Relaxed structures: Fe2Co5Si

One point defect at a time was put into Fe2Co5Si: Co-on-Si antisite; Fe vacancy; Si-on-Fe antisite. The perfect cell has 32 atoms. Its lattice was held, and the atoms relaxed.

Fe2Co5Si (Pbam), spin-polarized, relaxed in r2SCAN+rVV10:
{"group": "Pbam", "cell": {"a": 4.803, "b": 9.407, "c": 3.852}, "sites": [["Co", "2b", 0, 0, 0.5], ["Co", "4g", 0.1726, 0.3859, 0], ["Co", "4h", 0.1293, 0.7456, 0.5], ["Fe", "4g", 0.1672, 0.1295, 0], ["Si", "2d", 0, 0.5, 0.5]]}

A neutral Co-on-Si antisite in Fe2Co5Si (Pbam), 32-atom cell, spin-polarized, relaxed in r2SCAN:
{"group": "C2/m", "cell": {"a": 9.635, "b": 7.734, "c": 9.435, "beta": 90.0}, "sites": [["Co", "2a", 0, 0, 0], ["Co", "2b", 0, 0.5, 0], ["Co", "2c", 0, 0, 0.5], ["Co", "4i", 0.0643, 0.5, 0.7449], ["Co", "4i", 0.0644, 0, 0.7458], ["Co", "4i", 0.1853, 0, 0.2462], ["Co", "4i", 0.1864, 0.5, 0.2445], ["Co", "4i", 0.2499, 0.5, 0.5004], ["Co", "8j", 0.0865, 0.251, 0.3859], ["Co", "8j", 0.1635, 0.2503, 0.8863], ["Fe", "8j", 0.084, 0.2503, 0.1295], ["Fe", "8j", 0.1672, 0.2504, 0.6308], ["Si", "2d", 0, 0.5, 0.5], ["Si", "4i", 0.2499, 0.5, 0]]}

A neutral Co-on-Si antisite in Fe2Co5Si (Pbam), 32-atom cell, spin-polarized, relaxed in PBEsol:
{"group": "C2/m", "cell": {"a": 9.624, "b": 7.419, "c": 9.44, "beta": 90.0}, "sites": [["Co", "2a", 0, 0, 0], ["Co", "2b", 0, 0.5, 0], ["Co", "2c", 0, 0, 0.5], ["Co", "4i", 0.0424, 0, 0.7478], ["Co", "4i", 0.0431, 0.5, 0.7457], ["Co", "4i", 0.2067, 0, 0.245], ["Co", "4i", 0.2099, 0.5, 0.2476], ["Co", "4i", 0.2477, 0.5, 0.5026], ["Co", "8j", 0.0947, 0.2535, 0.3876], ["Co", "8j", 0.1578, 0.2502, 0.8889], ["Fe", "8j", 0.0895, 0.2513, 0.136], ["Fe", "8j", 0.1586, 0.2479, 0.6357], ["Si", "2d", 0, 0.5, 0.5], ["Si", "4i", 0.2495, 0.5, 0.001]]}

A neutral Fe vacancy in Fe2Co5Si (Pbam), 32-atom cell, spin-polarized, relaxed in r2SCAN:
31
Lattice="-4.8176 0 -3.8671 4.8176 0 -3.8671 0 -9.435 0" pbc="T T T"
Co 1.702 -7.117 -5.874
Si -2.295 -9.423 -5.837
Co 0.114 -9.428 -5.818
Co -0.695 -7.085 -5.771
Si -0.058 -4.726 -5.799
Co 2.342 -4.731 -5.804
Co 0.59 -2.417 -5.8
Co -1.805 -2.33 -5.784
Co -1.525 -8.34 -3.867
Co 3.448 -8.342 -3.867
Fe 0.92 -8.22 -3.867
Co -4.062 -5.913 -3.867
Fe -1.64 -5.902 -3.867
Fe 3.159 -5.93 -3.867
Co 0.78 -5.811 -3.867
Co 3.932 -3.661 -3.867
Co -0.883 -3.629 -3.867
Fe -3.284 -3.484 -3.867
Fe 1.549 -3.49 -3.867
Fe -0.742 -1.193 -3.867
Fe 4.06 -1.238 -3.867
Co 1.652 -1.072 -3.867
Co -3.182 -0.941 -3.867
Co -0.695 -7.085 -1.963
Co -1.805 -2.33 -1.95
Si -2.295 -9.423 -1.897
Co 0.114 -9.428 -1.916
Co 1.702 -7.117 -1.86
Si -0.058 -4.726 -1.935
Co 2.342 -4.731 -1.93
Co 0.59 -2.417 -1.934

A neutral Fe vacancy in Fe2Co5Si (Pbam), 32-atom cell, spin-polarized, relaxed in PBEsol:
31
Lattice="-4.812 0 -3.7093 4.812 0 -3.7093 0 -9.4397 0" pbc="T T T"
Co 0.108 -9.357 -5.62
Co 1.903 -7.175 -5.638
Co -0.473 -7.031 -5.551
Co 2.399 -4.754 -5.567
Si 0 -4.696 -5.568
Co -2.002 -2.364 -5.557
Co 0.399 -2.346 -5.571
Si -2.315 -0.02 -5.565
Co -1.511 -8.375 -3.709
Co 3.392 -8.368 -3.709
Fe 0.89 -8.148 -3.709
Fe -1.588 -6.004 -3.709
Fe 3.195 -6.03 -3.709
Co -3.995 -5.874 -3.709
Co 0.849 -5.77 -3.709
Co -0.903 -3.657 -3.709
Co 3.903 -3.684 -3.709
Fe -3.292 -3.464 -3.709
Fe 1.531 -3.431 -3.709
Fe 3.982 -1.275 -3.709
Fe -0.815 -1.233 -3.709
Co -3.267 -1.046 -3.709
Co 1.555 -1.035 -3.709
Co -0.473 -7.031 -1.868
Co 2.399 -4.754 -1.851
Si 0 -4.696 -1.851
Co -2.002 -2.364 -1.862
Si -2.315 -0.02 -1.854
Co 0.108 -9.357 -1.798
Co 1.903 -7.175 -1.781
Co 0.399 -2.346 -1.848

A neutral Si-on-Fe antisite in Fe2Co5Si (Pbam), 32-atom cell, spin-polarized, relaxed in r2SCAN:
32
Lattice="-4.8176 0 -3.8671 4.8176 0 -3.8671 0 -9.435 0" pbc="T T T"
Co 0 -9.422 -5.819
Co 1.769 -7.145 -5.804
Co -0.626 -7.026 -5.804
Co -2.391 -4.725 -5.797
Si 0.024 -4.724 -5.809
Co 0.634 -2.394 -5.801
Co -1.778 -2.32 -5.794
Si 2.42 -0.01 -5.784
Co 3.214 -8.379 -3.867
Co -1.647 -8.348 -3.867
Si -4.119 -8.187 -3.867
Fe 0.757 -8.2 -3.867
Fe 3.214 -5.956 -3.867
Fe -1.557 -5.924 -3.867
Co -3.952 -5.833 -3.867
Co 0.847 -5.792 -3.867
Co 4.01 -3.661 -3.867
Co -0.809 -3.633 -3.867
Fe -3.198 -3.486 -3.867
Fe 1.63 -3.497 -3.867
Fe -0.819 -1.195 -3.867
Fe 4.013 -1.239 -3.867
Co 1.557 -1.076 -3.867
Co -3.25 -1.023 -3.867
Si 2.42 -0.01 -1.95
Co 0 -9.422 -1.915
Co 1.769 -7.145 -1.93
Co -0.626 -7.026 -1.93
Co -2.391 -4.725 -1.937
Si 0.024 -4.724 -1.925
Co 0.634 -2.394 -1.933
Co -1.778 -2.32 -1.94

A neutral Si-on-Fe antisite in Fe2Co5Si (Pbam), 32-atom cell, spin-polarized, relaxed in PBEsol:
32
Lattice="-4.812 0 -3.7093 4.812 0 -3.7093 0 -9.4397 0" pbc="T T T"
Co 0.109 -9.363 -5.588
Co 1.93 -7.195 -5.587
Co -2.379 -4.776 -5.564
Si 0.031 -4.69 -5.562
Co -2.014 -2.389 -5.561
Co 0.39 -2.335 -5.569
Si -2.286 -0.065 -5.58
Co -0.486 -6.993 -5.548
Co -1.557 -8.393 -3.709
Co 3.283 -8.4 -3.709
Si -4.041 -8.089 -3.709
Fe 0.833 -8.14 -3.709
Fe -1.564 -6.01 -3.709
Fe 3.216 -6.026 -3.709
Co -3.951 -5.765 -3.709
Co 0.862 -5.765 -3.709
Co -0.886 -3.671 -3.709
Co 3.927 -3.687 -3.709
Fe -3.265 -3.424 -3.709
Fe 1.547 -3.434 -3.709
Fe -0.837 -1.27 -3.709
Fe 3.968 -1.309 -3.709
Co -3.28 -1.002 -3.709
Co 1.529 -1.038 -3.709
Co -0.486 -6.993 -1.871
Co -2.379 -4.776 -1.854
Si 0.031 -4.69 -1.857
Co -2.014 -2.389 -1.857
Co 0.109 -9.363 -1.83
Co 1.93 -7.195 -1.832
Co 0.39 -2.335 -1.849
Si -2.286 -0.065 -1.838

A neutral Si-on-Fe antisite in Fe2Co5Si (Pbam), 32-atom cell, spin-polarized, relaxed in r2SCAN+rVV10:
32
Lattice="-4.8033 0 -3.8524 4.8033 0 -3.8524 0 -9.4066 0" pbc="T T T"
Co 0.001 -9.393 -5.796
Co 1.772 -7.124 -5.782
Co -0.617 -7.002 -5.781
Co -2.383 -4.711 -5.775
Si 0.024 -4.709 -5.786
Co 0.624 -2.388 -5.78
Co -1.781 -2.313 -5.772
Si 2.414 -0.012 -5.762
Co 3.203 -8.354 -3.852
Co -1.643 -8.324 -3.852
Si -4.107 -8.158 -3.852
Fe 0.753 -8.172 -3.852
Fe -1.552 -5.91 -3.852
Fe 3.205 -5.941 -3.852
Co -3.939 -5.813 -3.852
Co 0.846 -5.773 -3.852
Co 4 -3.651 -3.852
Co -0.805 -3.623 -3.852
Fe -3.185 -3.473 -3.852
Fe 1.628 -3.484 -3.852
Fe -0.818 -1.195 -3.852
Fe 3.998 -1.239 -3.852
Co 1.55 -1.071 -3.852
Co -3.242 -1.02 -3.852
Co 0.001 -9.393 -1.909
Co 1.772 -7.124 -1.923
Co -0.617 -7.002 -1.923
Co -2.383 -4.711 -1.929
Si 0.024 -4.709 -1.919
Co 0.624 -2.388 -1.925
Co -1.781 -2.313 -1.933
Si 2.414 -0.012 -1.943
